Relaxed structures: ZrN

In ZrN, one N atom in 18 was replaced by C or O. All runs used one cell of 36 atoms, in which the atoms and the lattice relaxed.

ZrN (P-3m1), relaxed in PBEsol (Quantum ESPRESSO):
{"group": "P-3m1", "cell": {"a": 3.166, "c": 5.648}, "sites": [["N", "2d", "1/3", "2/3", 0.2499], ["Zr", "1a", 0, 0, 0], ["Zr", "1b", 0, 0, 0.5]]}

C substituting for N in ZrN (P-3m1), 1 in 18, relaxed in PBEsol (Quantum ESPRESSO):
{"group": "R3m", "cell": {"a": 9.536, "c": 16.899}, "sites": [["C", "3a", 0, 0, 0.1946], ["N", "3a", 0, 0, 0.5277], ["N", "3a", 0, 0, 0.8611], ["N", "9b", 0.1103, 0.2206, 0.6937], ["N", "9b", 0.1106, 0.2211, 0.0284], ["N", "9b", 0.1106, 0.5553, 0.0279], ["N", "18c", 0.0018, 0.3335, 0.5277], ["Zr", "9b", 0.2213, 0.1107, 0.1112], ["Zr", "9b", 0.2216, 0.1108, 0.2778], ["Zr", "9b", 0.2218, 0.1109, 0.611], ["Zr", "9b", 0.2219, 0.1109, 0.9444], ["Zr", "9b", 0.222, 0.111, 0.4445], ["Zr", "9b", 0.222, 0.111, 0.7777]]}

O substituting for N in ZrN (P-3m1), 1 in 18, relaxed in PBEsol (Quantum ESPRESSO):
{"group": "R3m", "cell": {"a": 9.47, "c": 17.026}, "sites": [["N", "3a", 0, 0, 0.5278], ["N", "3a", 0, 0, 0.8609], ["N", "9b", 0.1101, 0.5551, 0.3613], ["N", "9b", 0.1104, 0.5552, 0.6939], ["N", "9b", 0.1109, 0.2217, 0.3615], ["N", "18c", 0.0017, 0.3349, 0.8611], ["O", "3a", 0, 0, 0.1946], ["Zr", "9b", 0.2201, 0.4402, 0.7767], ["Zr", "9b", 0.2203, 0.4406, 0.9457], ["Zr", "9b", 0.2218, 0.4435, 0.2778], ["Zr", "9b", 0.2219, 0.4438, 0.1115], ["Zr", "9b", 0.2221, 0.4443, 0.4444], ["Zr", "9b", 0.2221, 0.4443, 0.6106]]}
